Relaxed structures: Sc4O3S3

In Sc4O3S3, every S atom was replaced by Se or Te. Each began in the structure of Sc4O3S3, and the atoms and the lattice relaxed within its symmetry.

Sc4O3S3 (P2/m), unstable to distortion according to a learned potential, relaxed in PBE (VASP):
{"group": "P2/m", "cell": {"a": 6.38, "b": 3.358, "c": 7.693, "beta": 103.65}, "sites": [["O", "1a", 0, 0, 0], ["O", "2m", 0.3404, 0, 0.3314], ["S", "1f", 0, 0.5, 0.5], ["S", "2n", 0.3695, 0.5, 0.8359], ["Sc", "2m", 0.3044, 0, 0.5964], ["Sc", "2n", 0.2245, 0.5, 0.1477]]}

Sc4O3Se3 (P2/m), held on the lattice of Sc4O3S3, relaxed in PBE (VASP):
{"group": "P2/m", "cell": {"a": 6.38, "b": 3.359, "c": 7.693, "beta": 103.65}, "sites": [["O", "1a", 0, 0, 0], ["O", "2m", 0.3359, 0, 0.3326], ["Sc", "2m", 0.3326, 0, 0.6141], ["Sc", "2n", 0.1511, 0.5, 0.1788], ["Se", "1f", 0, 0.5, 0.5], ["Se", "2n", 0.3124, 0.5, 0.8679]]}
